Relaxed structures: InGaAlAs3

In InGaAlAs3, every As atom was replaced by N or Sb. Each began in the structure of InGaAlAs3, and the atoms and the lattice relaxed within its symmetry.

InGaAlAs3 (Cm), relaxed in LDA (Quantum ESPRESSO):
{"group": "Cm", "cell": {"a": 13.482, "b": 4.067, "c": 5.755, "beta": 115.23}, "sites": [["Al", "2a", 0.3354, 0, 0.3362], ["As", "2a", 0.1666, 0, 0.9424], ["As", "2a", 0.3415, 0.5, 0.5792], ["As", "2a", 0.4921, 0, 0.2293], ["Ga", "2a", 0.4979, 0.5, 0.9977], ["In", "2a", 0.1665, 0.5, 0.6653]]}

InGaAlAs3 (Cm), relaxed in mBEEF (VASP):
{"group": "Cm", "cell": {"a": 13.665, "b": 4.102, "c": 5.835, "beta": 115.21}, "sites": [["Al", "2a", 0.3357, 0, 0.3348], ["As", "2a", 0.1676, 0, 0.3907], ["As", "2a", 0.3409, 0.5, 0.104], ["As", "2a", 0.4915, 0, 0.7527], ["Ga", "2a", 0.498, 0.5, 0.0006], ["In", "2a", 0.1662, 0.5, 0.6672]]}

InGaAlN3 (Cm), relaxed in LDA (Quantum ESPRESSO):
{"group": "Cm", "cell": {"a": 10.743, "b": 3.219, "c": 4.582, "beta": 115.24}, "sites": [["Al", "2a", 0.3361, 0, 0.336], ["Ga", "2a", 0.4966, 0.5, 0.9953], ["In", "2a", 0.1673, 0.5, 0.6645], ["N", "2a", 0.1698, 0, 0.9645], ["N", "2a", 0.3453, 0.5, 0.567], ["N", "2a", 0.4848, 0, 0.2226]]}

InGaAlSb3 (Cm), relaxed in r2SCAN (VASP):
{"group": "Cm", "cell": {"a": 14.741, "b": 4.446, "c": 6.292, "beta": 115.24}, "sites": [["Al", "2a", 0.3352, 0, 0.3358], ["Ga", "2a", 0.4983, 0.5, 0.998], ["In", "2a", 0.1664, 0.5, 0.6655], ["Sb", "2a", 0.1662, 0, 0.9384], ["Sb", "2a", 0.3407, 0.5, 0.5811], ["Sb", "2a", 0.4933, 0, 0.2312]]}

InGaAlSb3 (Cm), relaxed in LDA (Quantum ESPRESSO):
{"group": "Cm", "cell": {"a": 14.515, "b": 4.382, "c": 6.192, "beta": 115.21}, "sites": [["Al", "2a", 0.3351, 0, 0.336], ["Ga", "2a", 0.4984, 0.5, 0.9986], ["In", "2a", 0.1663, 0.5, 0.6651], ["Sb", "2a", 0.166, 0, 0.9373], ["Sb", "2a", 0.3406, 0.5, 0.5818], ["Sb", "2a", 0.4936, 0, 0.2313]]}

InGaAlSb3 (Cm), relaxed in mBEEF (VASP):
{"group": "Cm", "cell": {"a": 14.717, "b": 4.444, "c": 6.294, "beta": 115.27}, "sites": [["Al", "2a", 0.3348, 0, 0.3346], ["Ga", "2a", 0.4988, 0.5, 0.9975], ["In", "2a", 0.1664, 0.5, 0.6676], ["Sb", "2a", 0.1661, 0, 0.3959], ["Sb", "2a", 0.3405, 0.5, 0.1002], ["Sb", "2a", 0.4934, 0, 0.7544]]}
